Crystal record: Hf6V3W4P (P63/mmc)

The starting structure is that of Hf9W4P (P63/mmc), with the Hf on one of its sites replaced by V.

VASP relaxed the atoms and the lattice in PBE, with PBE PAW potentials (P, V_pv, Hf_pv, W_sv), a 520 eV cutoff, Gaussian smearing of 0.1 eV and 4×4×3 k-points along the computed cell's own vectors. The spins are collinear and spin–orbit coupling is left out, so no moment has an orbital part. An atom's moment is the part within a sphere round it, so the atoms' moments needn't add up to the cell's. In a test, such moments on V to Ni lay typically 0.2 to 0.4 μB from measured ordered moments. In a test, a search of spin orders like the one below ended with antiparallel spins for three in four known antiferromagnets, and with parallel ones for seven in eight ferromagnets.

Computing times, on virtual CPUs of a shared Intel Xeon server
Method | k-points | Work | Runs | Total CPU time
PBE (VASP) | 4×4×3 | 1 cell of 28 atoms, relaxed | 5 | 7.8 h
A total includes any relaxation, mostly from another method's geometry, and further runs for band edges, spin states, other properties or references, whose cells and meshes can differ.

A machine-learned potential finds that the relaxed structure, once disturbed, distorts and gains about 10 meV per atom or more. The PBE formation energy is against the pure elements, each relaxed by the same method, and has no fitted corrections. In a test on known compounds, such values lay typically 0.05 eV per atom from measured enthalpies, and over 0.18 in one case of ten. It doesn't show whether the crystal is stable against other compounds.

Net spin moment of the 28-atom cell: PBE gives 6.90 μB
Formation energy: PBE gives −0.097 eV/atom
Volume: PBE gives 18.51 Å³ per atom

In PBE the state given has parallel spins, and no gap or one of under 0.1 eV. Its spins started with sizes of 2.5 μB on V. The crystal was first relaxed from a start with parallel spins, and two other patterns of signs were then tried at that geometry. The first state is the one given. The nearest other had antiparallel spins that cancel, and lay 69 meV per atom of V above it. An order that wasn't tried may lie lower. The relaxation kept the symmetry of the atoms and their starting spins. Any distortions of under 0.02 Å were then averaged out.

The crystal is hexagonal, P63/mmc (No. 194), with a = 8.251 Å, c = 8.790 Å. These and the sites are of the conventional cell, and the computed one has 28 atoms.

Element | Site | Position | Spin moment in PBE (μB)
P | 2c | 1/3, 2/3, 1/4 | −0.03
V | 6h | 0.5449, 0.0898, 1/4 | 1.12
Hf | 12k | 0.2022, 0.4044, 0.0480 | −0.03
W | 6h | 0.2325, 0.1163, 1/4 | −0.06
W | 2a | 0, 0, 0 | 0.06